Relaxed structures: CsMnBr3

Films of CsMnBr3 with (10-10) faces were cut to different thicknesses. Each has the bulk's composition, and bare surfaces. The in-plane lattice was held at the bulk's, and all atoms relaxed.

The (10-10) surface of CsMnBr3 (P63/mmc), 6.5 Å film, spin-polarized, not the ground state, relaxed in HSE06:
10
Lattice="7.7835 0 0 0 6.6071 0 0 0 17.3542" pbc="T T F"
Br 3.892 4.955 6.582
Cs 0 4.955 6.775
Br 2.026 1.652 7.568
Br 5.757 1.652 7.568
Mn 3.892 0 8.677
Mn 3.892 3.304 8.677
Br 2.026 4.955 9.786
Br 5.757 4.955 9.786
Cs 0 1.652 10.579
Br 3.892 1.652 10.772

The (10-10) surface of CsMnBr3 (P63/mmc), 6.5 Å film, spin-polarized, not the ground state, relaxed in PBEsol:
10
Lattice="7.5417 0 0 0 6.3983 0 0 0 17.3542" pbc="T T F"
Br 3.771 4.799 6.602
Cs 0 4.799 6.813
Br 1.932 1.6 7.566
Br 5.609 1.6 7.566
Mn 3.771 0 8.677
Mn 3.771 3.199 8.677
Br 1.932 4.799 9.788
Br 5.609 4.799 9.788
Cs 0 1.6 10.541
Br 3.771 1.6 10.752

The (10-10) surface of CsMnBr3 (P63/mmc), 6.5 Å film, spin-polarized, not the ground state, relaxed in r2SCAN:
10
Lattice="7.6847 0 0 0 6.5215 0 0 0 17.3542" pbc="T T F"
Br 3.842 4.891 6.578
Cs 0 4.891 6.76
Br 1.98 1.63 7.561
Br 5.705 1.63 7.561
Mn 3.842 0 8.677
Mn 3.842 3.261 8.677
Br 1.98 4.891 9.793
Br 5.705 4.891 9.793
Cs 0 1.63 10.594
Br 3.842 1.63 10.776

The (10-10) surface of CsMnBr3 (P63/mmc), 13.1 Å film, spin-polarized, not the ground state, relaxed in HSE06:
20
Lattice="7.7835 0 0 0 6.6071 0 0 0 23.8854" pbc="T T F"
Br 3.892 4.955 6.436
Cs 0 4.955 6.697
Br 2.008 1.652 7.494
Br 5.776 1.652 7.494
Mn 3.892 0.012 8.52
Mn 3.892 3.291 8.52
Br 2.06 4.955 9.666
Br 5.723 4.955 9.666
Br 3.892 1.652 10.668
Cs 0 1.652 10.834
Cs 3.892 4.955 13.052
Br 0 4.955 13.217
Br 1.832 1.652 14.219
Br 5.952 1.652 14.219
Mn 0 3.316 15.365
Mn 0 6.595 15.365
Br 1.884 4.955 16.392
Br 5.9 4.955 16.392
Cs 3.892 1.652 17.189
Br 0 1.652 17.45

The (10-10) surface of CsMnBr3 (P63/mmc), 13.1 Å film, spin-polarized, not the ground state, relaxed in PBEsol:
20
Lattice="7.5417 0 0 0 6.3983 0 0 0 23.8854" pbc="T T F"
Br 3.771 4.799 6.557
Cs 0 4.799 6.823
Br 1.91 1.6 7.598
Br 5.631 1.6 7.598
Mn 3.771 0.011 8.626
Mn 3.771 3.188 8.626
Br 1.96 4.799 9.764
Br 5.582 4.799 9.764
Br 3.771 1.6 10.75
Cs 0 1.6 10.851
Cs 3.771 4.799 13.035
Br 0 4.799 13.135
Br 1.811 1.6 14.122
Br 5.731 1.6 14.122
Mn 0 3.21 15.26
Mn 0 6.387 15.26
Br 1.861 4.799 16.287
Br 5.681 4.799 16.287
Cs 3.771 1.6 17.062
Br 0 1.6 17.328

The (10-10) surface of CsMnBr3 (P63/mmc), 13.1 Å film, spin-polarized, not the ground state, relaxed in r2SCAN:
20
Lattice="7.6847 0 0 0 6.5215 0 0 0 23.8854" pbc="T T F"
Br 3.842 4.891 6.473
Cs 0 4.891 6.712
Br 1.961 1.63 7.527
Br 5.724 1.63 7.527
Mn 3.842 0.011 8.564
Mn 3.842 3.25 8.564
Br 2.007 4.891 9.709
Br 5.678 4.891 9.709
Br 3.842 1.63 10.713
Cs 0 1.63 10.839
Cs 3.842 4.891 13.046
Br 0 4.891 13.172
Br 1.835 1.63 14.176
Br 5.85 1.63 14.176
Mn 0 3.271 15.321
Mn 0 6.511 15.321
Br 1.881 4.891 16.359
Br 5.803 4.891 16.359
Cs 3.842 1.63 17.173
Br 0 1.63 17.413

The (10-10) surface of CsMnBr3 (P63/mmc), 19.6 Å film, spin-polarized, not the ground state, relaxed in HSE06:
30
Lattice="7.7835 0 0 0 6.6071 0 0 0 30.4166" pbc="T T F"
Br 3.892 4.955 6.361
Cs 0 4.955 6.623
Br 2.007 1.652 7.418
Br 5.776 1.652 7.418
Mn 3.892 0.012 8.445
Mn 3.892 3.291 8.445
Br 2.061 4.955 9.59
Br 5.722 4.955 9.59
Br 3.892 1.652 10.591
Cs 0 1.652 10.746
Cs 3.892 4.955 12.976
Br 0 4.955 13.077
Br 1.85 1.652 14.14
Br 5.933 1.652 14.14
Mn 0 0 15.208
Mn 0 3.304 15.208
Br 1.85 4.955 16.276
Br 5.933 4.955 16.276
Br 0 1.652 17.339
Cs 3.892 1.652 17.441
Cs 0 4.955 19.67
Br 3.892 4.955 19.826
Br 2.061 1.652 20.827
Br 5.722 1.652 20.827
Mn 3.892 3.316 21.972
Mn 3.892 6.595 21.972
Br 2.007 4.955 22.998
Br 5.776 4.955 22.998
Cs 0 1.652 23.794
Br 3.892 1.652 24.056

The (10-10) surface of CsMnBr3 (P63/mmc), 19.6 Å film, spin-polarized, not the ground state, relaxed in PBEsol:
30
Lattice="7.5417 0 0 0 6.3983 0 0 0 30.4166" pbc="T T F"
Br 3.771 4.799 6.556
Cs 0 4.799 6.823
Br 1.91 1.6 7.599
Br 5.632 1.6 7.599
Mn 3.771 0.011 8.625
Mn 3.771 3.188 8.625
Br 1.961 4.799 9.762
Br 5.581 4.799 9.762
Br 3.771 1.6 10.751
Cs 0 1.6 10.858
Cs 3.771 4.799 13.038
Br 0 4.799 13.095
Br 1.833 1.6 14.148
Br 5.709 1.6 14.148
Mn 0 0 15.208
Mn 0 3.199 15.208
Br 1.833 4.799 16.269
Br 5.709 4.799 16.269
Br 0 1.6 17.321
Cs 3.771 1.6 17.378
Cs 0 4.799 19.558
Br 3.771 4.799 19.666
Br 1.961 1.6 20.654
Br 5.581 1.6 20.654
Mn 3.771 3.21 21.792
Mn 3.771 6.387 21.792
Br 1.91 4.799 22.817
Br 5.632 4.799 22.817
Cs 0 1.6 23.593
Br 3.771 1.6 23.86

The (10-10) surface of CsMnBr3 (P63/mmc), 19.6 Å film, spin-polarized, not the ground state, relaxed in r2SCAN:
30
Lattice="7.6847 0 0 0 6.5215 0 0 0 30.4166" pbc="T T F"
Br 3.842 4.891 6.408
Cs 0 4.891 6.647
Br 1.961 1.63 7.464
Br 5.724 1.63 7.464
Mn 3.842 0.011 8.5
Mn 3.842 3.25 8.5
Br 2.008 4.891 9.644
Br 5.677 4.891 9.644
Br 3.842 1.63 10.651
Cs 0 1.63 10.776
Cs 3.842 4.891 12.995
Br 0 4.891 13.071
Br 1.854 1.63 14.137
Br 5.831 1.63 14.137
Mn 0 0 15.208
Mn 0 3.261 15.208
Br 1.854 4.891 16.28
Br 5.831 4.891 16.28
Br 0 1.63 17.346
Cs 3.842 1.63 17.422
Cs 0 4.891 19.641
Br 3.842 4.891 19.766
Br 2.008 1.63 20.772
Br 5.677 1.63 20.772
Mn 3.842 3.271 21.916
Mn 3.842 6.511 21.916
Br 1.961 4.891 22.953
Br 5.724 4.891 22.953
Cs 0 1.63 23.769
Br 3.842 1.63 24.009
